Relaxed structures: ScRh3B

In ScRh3B, every Rh atom was replaced by Zn or Pt. Each began in the structure of ScRh3B, and the atoms and the lattice relaxed within its symmetry.

ScRh3B (Pm-3m), relaxed in SCAN (VASP):
{"group": "Pm-3m", "cell": {"a": 4.074}, "sites": [["B", "1b", 0.5, 0.5, 0.5], ["Rh", "3c", 0, 0.5, 0.5], ["Sc", "1a", 0, 0, 0]]}

ScZn3B (Pm-3m), unstable to distortion according to a learned potential, relaxed in PBE (VASP):
{"group": "Pm-3m", "cell": {"a": 4.224}, "sites": [["B", "1b", 0.5, 0.5, 0.5], ["Sc", "1a", 0, 0, 0], ["Zn", "3c", 0, 0.5, 0.5]]}

ScZn3B (Pm-3m), unstable to distortion according to a learned potential, relaxed in PBEsol (GPAW):
{"group": "Pm-3m", "cell": {"a": 4.146}, "sites": [["B", "1b", 0.5, 0.5, 0.5], ["Sc", "1a", 0, 0, 0], ["Zn", "3c", 0, 0.5, 0.5]]}

ScZn3B (Pm-3m), unstable to distortion according to a learned potential, relaxed in SCAN (VASP):
{"group": "Pm-3m", "cell": {"a": 4.165}, "sites": [["B", "1b", 0.5, 0.5, 0.5], ["Sc", "1a", 0, 0, 0], ["Zn", "3c", 0, 0.5, 0.5]]}

ScPt3B (Pm-3m), unstable to distortion according to a learned potential, relaxed in r2SCAN (VASP):
{"group": "Pm-3m", "cell": {"a": 4.232}, "sites": [["B", "1b", 0.5, 0.5, 0.5], ["Pt", "3c", 0, 0.5, 0.5], ["Sc", "1a", 0, 0, 0]]}

ScPt3B (Pm-3m), unstable to distortion according to a learned potential, relaxed in PBE (VASP):
{"group": "Pm-3m", "cell": {"a": 4.254}, "sites": [["B", "1b", 0.5, 0.5, 0.5], ["Pt", "3c", 0, 0.5, 0.5], ["Sc", "1a", 0, 0, 0]]}

ScPt3B (Pm-3m), unstable to distortion according to a learned potential, relaxed in PBEsol (GPAW):
{"group": "Pm-3m", "cell": {"a": 4.207}, "sites": [["B", "1b", 0.5, 0.5, 0.5], ["Pt", "3c", 0, 0.5, 0.5], ["Sc", "1a", 0, 0, 0]]}

ScPt3B (Pm-3m), unstable to distortion according to a learned potential, relaxed in SCAN (VASP):
{"group": "Pm-3m", "cell": {"a": 4.189}, "sites": [["B", "1b", 0.5, 0.5, 0.5], ["Pt", "3c", 0, 0.5, 0.5], ["Sc", "1a", 0, 0, 0]]}

ScPt3B (Pm-3m), held on the lattice of ScRh3B, relaxed in r2SCAN (VASP):
{"group": "Pm-3m", "cell": {"a": 4.096}, "sites": [["B", "1b", 0.5, 0.5, 0.5], ["Pt", "3c", 0, 0.5, 0.5], ["Sc", "1a", 0, 0, 0]]}

ScPt3B (Pm-3m), held on the lattice of ScRh3B, relaxed in PBE (VASP):
{"group": "Pm-3m", "cell": {"a": 4.119}, "sites": [["B", "1b", 0.5, 0.5, 0.5], ["Pt", "3c", 0, 0.5, 0.5], ["Sc", "1a", 0, 0, 0]]}

ScPt3B (Pm-3m), held on the lattice of ScRh3B, relaxed in PBEsol (GPAW):
{"group": "Pm-3m", "cell": {"a": 4.08}, "sites": [["B", "1b", 0.5, 0.5, 0.5], ["Pt", "3c", 0, 0.5, 0.5], ["Sc", "1a", 0, 0, 0]]}

ScPt3B (Pm-3m), held on the lattice of ScRh3B, relaxed in SCAN (VASP):
{"group": "Pm-3m", "cell": {"a": 4.074}, "sites": [["B", "1b", 0.5, 0.5, 0.5], ["Pt", "3c", 0, 0.5, 0.5], ["Sc", "1a", 0, 0, 0]]}
